Computed properties of Mg2Zn3Se5 (I-4m2)

The starting structure is that of ZnSe (F-43m), with 2/5 of the Zn replaced by Mg in one ordered arrangement.

How was it computed?
The geometry is from r2SCAN (our DFT code, 500 eV cutoff) under symmetry constraints. Single-point runs followed with the hybrid HSE06 (our DFT code). Values from PBEsol (our DFT code) and the machine-learned potential PET-OMAD-S follow a separate relaxation.

Computing times, on virtual CPUs of a shared AMD EPYC server
Method | k-points | One run
r2SCAN (our DFT code) | 6×6×6 | 79 s on 1 CPU
PBEsol (our DFT code) | 6×6×6 | 51 s on 1 CPU
TM (VASP) | 6×6×6 | not given
r2SCAN+D4 (our DFT code) | 6×6×6 | 55 s on 1 CPU
HSE06 (our DFT code) | 4×4×4 | 87 s on 2 CPUs
revM11 (VASP) | 4×4×4 | not given
PET-OMAD-S | n/a | under 1 s on 1 CPU
One run is the wall time to compute the 10-atom cell from scratch, at fixed geometry with those k-points, plus any analysis of its bands, orbitals and charges, which differs between methods.

Where are the atoms?
Tetragonal, I-4m2 (No. 119), with a = 4.078 Å, c = 29.009 Å
Mg 4e (0, 0, 0.3989)
Zn 2a (0, 0, 0), 4e (0, 0, 0.2022)
Se 4f (0, 1/2, 0.0480), 4f (1/2, 0, 0.1543), 2c (0, 1/2, 1/4)

Mg has 4 Se at 2.56 Å; Zn has 4 Se at 2.47 Å.

What does the calculation predict?
Property | r2SCAN | HSE06 | PBEsol | PET-OMAD-S
Band gap (eV) | 2.31 | 2.80 | 1.64 | n/a
Formation energy (eV/atom) | −1.081 | n/a | −0.872 | −0.876
Volume per atom (Å³) | 24.12 | n/a | 23.83 | 23.84
Mean static permittivity | 8.3 | n/a | 9.0 | n/a
Bulk modulus (GPa) | n/a | n/a | 57 | 55
Harmonic-mean electron mass (m_e) | 0.161 | n/a | 0.128 | n/a
Harmonic-mean hole mass (m_e) | 0.40 | n/a | 0.33 | n/a

In r2SCAN the gap is direct; the valence edge is mainly Se p; the conduction edge is mainly Zn s and Se s. revM11 typically makes a semiconductor's gap 4.3 eV too wide. The hybrid revM11 in the program VASP disagrees on the band gap, giving 8.09 eV.

What is known of its stability?
At 0 K, r2SCAN finds no imaginary vibration at the zone centre.